Computed properties of TiNbCu3Al (Amm2)

This crystal was modelled from TiNbRu3Al (Amm2; itself made from NbRu by substitution) by replacing Ru by Cu.

r2SCAN: meta-GGA DFT, gave the structure
HSE06: hybrid DFT, relaxed for itself

Computing times, on virtual CPUs of a shared Intel Xeon server
Method | k-points | One run
r2SCAN | 13×10×10 | 2.5 min on 2 CPUs
r2SCAN+SOC | 13×10×10 | 4.2 min on 4 CPUs
HSE06 | 11×8×8 | 2.1 min on 8 CPUs
HSE12s | 11×8×8 | 2.7 min on 8 CPUs
One run is the wall time to compute the 6-atom cell from scratch, at fixed geometry with those k-points, plus any analysis of its bands, orbitals and charges, which differs between methods.

A machine-learned potential finds that this structure, once disturbed, distorts and gains at least 6 meV per atom. The plasma energy is the unscreened one, from the bands' slopes on the Fermi surface, which was sampled on a fine grid of its own, and not on the k-mesh. It is not the plasmon's energy, which is shifted by transitions between bands. Among metals that have been measured, Drude fits to optical data mostly come within 10% of such values for simple and noble metals. They are up to about 40% lower for transition metals and their compounds, and lower still for strongly correlated ones. The mean over directions is a root mean square. The product ρλ of resistivity and mean free path follows from the Fermi surface alone, which was sampled on a fine grid of its own, and not on the k-mesh. It assumes one mean free path λ for all electrons, and gives neither ρ nor λ by itself. The smaller it is, the less resistivity a thin film's or wire's surfaces add. As a guide to real films it is rough: among metals that have been measured, fits to resistivity against thickness match it for some, and are larger for most, at times tenfold. The mean over directions is a harmonic one. HSE06 tends to make a metal's bands too wide and its moments too large, so a GGA is often nearer to measurement.

The crystal is orthorhombic (Amm2). Its primitive cell in extended XYZ format, in Å:
6
Lattice="3.1628 0 0 0 2.0707 6.4404 0 -2.0707 6.4404" pbc="T T T"
Al 0 0 8.566
Ti 0 0 4.368
Nb 0 0 12.807
Cu 1.581 0 10.489
Cu 1.581 0 2.199
Cu 1.581 0 6.653

Property | Method and value
Formation energy (eV/atom) | r2SCAN gives −0.069, HSE06 gives −0.022
Volume per atom (Å³) | r2SCAN gives 14.06, HSE06 gives 14.22
Drude plasma energy (mean over directions), in eV | r2SCAN gives 2.79
Resistivity times mean free path, ρλ (mean over directions), in 10⁻¹⁶ Ω m² | r2SCAN gives 17.9

It has no band gap in r2SCAN, and the states at the Fermi level are mainly Ti d and Nb d. It has none in HSE06 or HSE12s either. The machine-learned potential PET-MAD-S 1.6 has no result, as it relaxes the crystal to another structure.

At 0 K, PBEsol in a DFT program finds no imaginary vibration at the zone centre.